Relaxed structures: Ge4SSeTe2

In Ge4SSeTe2, every Ge atom was replaced by Cd or Sn. Each began in the structure of Ge4SSeTe2, and the atoms and the lattice relaxed within its symmetry.

Ge4SSeTe2 (Cmmm), unstable to distortion according to a learned potential, relaxed in PBEsol (GPAW):
{"group": "Cmmm", "cell": {"a": 8.053, "b": 11.389, "c": 4.027}, "sites": [["Ge", "4h", 0.2439, 0.5, 0.5], ["Ge", "4i", 0, 0.256, 0], ["S", "2b", 0, 0.5, 0], ["Se", "2a", 0, 0, 0], ["Te", "4f", 0.25, 0.25, 0.5]]}

Ge4SSeTe2 (Cmmm), unstable to distortion according to a learned potential, relaxed in revTPSS (VASP):
{"group": "Cmmm", "cell": {"a": 8.118, "b": 11.489, "c": 4.062}, "sites": [["Ge", "4h", 0.2447, 0.5, 0.5], ["Ge", "4i", 0, 0.2569, 0], ["S", "2b", 0, 0.5, 0], ["Se", "2a", 0, 0, 0], ["Te", "4f", 0.25, 0.25, 0.5]]}

Ge4SSeTe2 (Cmmm), unstable to distortion according to a learned potential, relaxed in vdW-DF-cx (SIESTA):
{"group": "Cmmm", "cell": {"a": 8.212, "b": 11.609, "c": 4.108}, "sites": [["Ge", "4h", 0.2441, 0.5, 0.5], ["Ge", "4i", 0, 0.2575, 0], ["S", "2b", 0, 0.5, 0], ["Se", "2a", 0, 0, 0], ["Te", "4f", 0.25, 0.25, 0.5]]}

Cd4SSeTe2 (Cmmm), unstable to distortion according to a learned potential, relaxed in PBEsol (GPAW):
{"group": "Cmmm", "cell": {"a": 8.158, "b": 11.554, "c": 4.069}, "sites": [["Cd", "4h", 0.2439, 0.5, 0.5], ["Cd", "4i", 0, 0.2541, 0], ["S", "2b", 0, 0.5, 0], ["Se", "2a", 0, 0, 0], ["Te", "4f", 0.25, 0.25, 0.5]]}

Cd4SSeTe2 (Cmmm), unstable to distortion according to a learned potential, relaxed in vdW-DF-cx (SIESTA):
{"group": "Cmmm", "cell": {"a": 8.246, "b": 11.653, "c": 4.115}, "sites": [["Cd", "4h", 0.2434, 0.5, 0.5], ["Cd", "4i", 0, 0.2542, 0], ["S", "2b", 0, 0.5, 0], ["Se", "2a", 0, 0, 0], ["Te", "4f", 0.25, 0.25, 0.5]]}

Sn4SSeTe2 (Cmmm), unstable to distortion according to a learned potential, relaxed in PBEsol (GPAW):
{"group": "Cmmm", "cell": {"a": 8.598, "b": 12.169, "c": 4.298}, "sites": [["S", "2b", 0, 0.5, 0], ["Se", "2a", 0, 0, 0], ["Sn", "4h", 0.2443, 0.5, 0.5], ["Sn", "4i", 0, 0.256, 0], ["Te", "4f", 0.25, 0.25, 0.5]]}

Sn4SSeTe2 (Cmmm), unstable to distortion according to a learned potential, relaxed in revTPSS (VASP):
{"group": "Cmmm", "cell": {"a": 8.662, "b": 12.267, "c": 4.335}, "sites": [["S", "2b", 0, 0.5, 0], ["Se", "2a", 0, 0, 0], ["Sn", "4h", 0.245, 0.5, 0.5], ["Sn", "4i", 0, 0.2572, 0], ["Te", "4f", 0.25, 0.25, 0.5]]}

Sn4SSeTe2 (Cmmm), unstable to distortion according to a learned potential, relaxed in vdW-DF-cx (SIESTA):
{"group": "Cmmm", "cell": {"a": 8.725, "b": 12.344, "c": 4.363}, "sites": [["S", "2b", 0, 0.5, 0], ["Se", "2a", 0, 0, 0], ["Sn", "4h", 0.2436, 0.5, 0.5], ["Sn", "4i", 0, 0.2555, 0], ["Te", "4f", 0.25, 0.25, 0.5]]}

Sn4SSeTe2 (Cmmm), held on the lattice of Ge4SSeTe2, relaxed in r2SCAN (VASP):
{"group": "Cmmm", "cell": {"a": 8.155, "b": 11.525, "c": 4.074}, "sites": [["S", "2b", 0, 0.5, 0], ["Se", "2a", 0, 0, 0], ["Sn", "4h", 0.2428, 0.5, 0.5], ["Sn", "4i", 0, 0.2548, 0], ["Te", "4f", 0.25, 0.25, 0.5]]}

Sn4SSeTe2 (Cmmm), held on the lattice of Ge4SSeTe2, relaxed in PBEsol (GPAW):
{"group": "Cmmm", "cell": {"a": 8.066, "b": 11.383, "c": 4.02}, "sites": [["S", "2b", 0, 0.5, 0], ["Se", "2a", 0, 0, 0], ["Sn", "4h", 0.2421, 0.5, 0.5], ["Sn", "4i", 0, 0.255, 0], ["Te", "4f", 0.25, 0.25, 0.5]]}

Sn4SSeTe2 (Cmmm), held on the lattice of Ge4SSeTe2, relaxed in vdW-DF-cx (SIESTA):
{"group": "Cmmm", "cell": {"a": 8.223, "b": 11.606, "c": 4.103}, "sites": [["S", "2b", 0, 0.5, 0], ["Se", "2a", 0, 0, 0], ["Sn", "4h", 0.2422, 0.5, 0.5], ["Sn", "4i", 0, 0.2549, 0], ["Te", "4f", 0.25, 0.25, 0.5]]}
